Trigonal BaMoAsO6 from first principles

BaMoAsO6 was built from BaMoAsO6 (P312) by rearranging the As and Mo atoms into a pattern of space group P-31m.

The geometry is from r2SCAN (VASP, 520 eV cutoff) under symmetry constraints. Values from PBEsol (VASP) follow a separate relaxation.

Computing times, on virtual CPUs of a shared Intel Xeon server
Method | k-points | One run
r2SCAN (VASP) | 7×7×3 | not given
r2SCAN (GPAW) | 7×7×3 | 31 min on 8 CPUs
PBEsol (VASP) | 7×7×3 | not given
OFR2 (VASP) | 7×7×3 | not given
HSE06 (VASP) | 4×4×2 | not given
PBEsol+DMFT (w2dynamics) | 8×8×4 | not given
One run is the wall time to compute the 18-atom cell from scratch, at fixed geometry with those k-points, plus any analysis of its bands, orbitals and charges, which differs between methods. DMFT's k-points and times are for primitive cells, which can have fewer atoms, and one run covers its bands and all the iterations of its loop.

A machine-learned potential finds that this structure, once disturbed, distorts and gains at least 8 meV per atom. r2SCAN often misses the gap of magnetic compounds like this one. The density of states is a broadened average over interpolated bands, and can be 20% or more from the value at the Fermi level itself. Bulk BaMoAsO6 (P-31m order) was computed with parallel spins. At its relaxed geometry under PBEsol, one antiparallel start ends about 70 meV per magnetic atom higher, and no other order was tried.

Property | r2SCAN | PBEsol
Formation energy (eV/atom) | −2.158 | −2.062
Spin moment per atom (μB) | 0.11 | 0.11
Volume per atom (Å³) | 14.45 | 14.30
Density of states within 0.4 eV of E_F (states/eV per atom) | 0.20 | 0.27

It has no band gap in r2SCAN, and the states at the Fermi level are mainly Mo d. Dynamical mean-field theory (PBEsol+DMFT in w2dynamics; U = 3.7 eV and J = 0.53 eV on Mo d; a static U of 2 eV on As p and 8 eV on O p) describes the paramagnet at 600 K. Such results depend on U and J, and some true Mott insulators stay metals. The paramagnet is a metal whose quasiparticles are damped, so its mass enhancement is rough. It has a mass enhancement of 1.6 and no large unscreened d moment.

At 0 K, the machine-learned potential PET-OMat-S finds it unstable, with imaginary vibration at the zone centre (down to 407i cm⁻¹). In r2SCAN another ordering, of space group P-31c, lies 49 meV/atom lower.

The crystal is trigonal (P-31m). Its primitive cell in fractional coordinates:
a, b, c = 5.063, 5.063, 11.72 Å; α, β, γ = 90°, 90°, 120°
O 0.3989 0.0072 0.1607
O 0.3732 0.0072 0.655
O 0.0036 0.4025 0.1607
O 0.0036 0.3768 0.655
O 0.6083 0.6119 0.1607
O 0.634 0.6376 0.655
O 0.0036 0.6119 0.3393
O 0.0036 0.6376 0.845
O 0.6083 0.0072 0.3393
O 0.634 0.0072 0.845
O 0.3989 0.4025 0.3393
O 0.3732 0.3768 0.845
As 0.6703 0.3406 0.25
As 0.3369 0.6739 0.25
Mo 0.6703 0.3406 0.75
Mo 0.3369 0.6739 0.75
Ba 0.0036 0.0072 0.0058
Ba 0.0036 0.0072 0.4942